Relaxed structures: MgZn5Se3Te3

Shear strain was applied to MgZn5Se3Te3 between [11-20] and [0001]. The strain is the decrease of the right angle between them, in hundredths of a radian. Only the atoms relaxed in the strained cells.

MgZn5Se3Te3 (P3m1), +1.12% shear strain between [11-20] and [0001], relaxed in PBEsol:
12
Lattice="2.0852 0.0117 3.6117 2.0852 0.0117 -3.6117 0.1152 20.5676 0" pbc="T T T"
Mg 4.172 3.325 0
Te 0.054 6.098 0
Zn 0.058 10.232 0
Te 0.078 12.867 0
Zn 4.26 17.013 0
Te 4.279 19.649 0
Zn 2.076 0.028 1.204
Se 2.09 2.465 1.204
Zn 2.136 7.082 1.204
Se 2.145 9.526 1.204
Zn 2.16 13.836 1.204
Se 2.176 16.283 1.204

MgZn5Se3Te3 (P3m1), +2.25% shear strain between [11-20] and [0001], relaxed in PBEsol:
12
Lattice="2.0852 0.0235 3.6117 2.0852 0.0235 -3.6117 0.2314 20.5676 0" pbc="T T T"
Mg 4.168 3.349 0.002
Te 0.116 6.098 -0.003
Zn 0.123 10.232 0
Te 0.161 12.867 -0.001
Zn 4.345 17.037 0.001
Te 4.382 19.672 0
Zn 2.058 0.039 1.204
Se 2.088 2.477 1.207
Zn 2.195 7.094 1.202
Se 2.213 9.538 1.204
Zn 2.24 13.848 1.203
Se 2.264 16.294 1.205

MgZn5Se3Te3 (P3m1), +3.38% shear strain between [11-20] and [0001], relaxed in PBEsol:
12
Lattice="2.0852 0.0352 3.6117 2.0852 0.0352 -3.6117 0.3476 20.5676 0" pbc="T T T"
Mg 4.166 3.373 0.005
Te 0.175 6.097 -0.006
Zn 0.185 10.232 -0.001
Te 0.242 12.867 -0.002
Zn 4.433 17.06 0.002
Te 4.488 19.696 0
Zn 2.045 0.051 1.205
Se 2.089 2.489 1.21
Zn 2.25 7.105 1.199
Se 2.276 9.55 1.203
Zn 2.318 13.86 1.202
Se 2.354 16.306 1.206
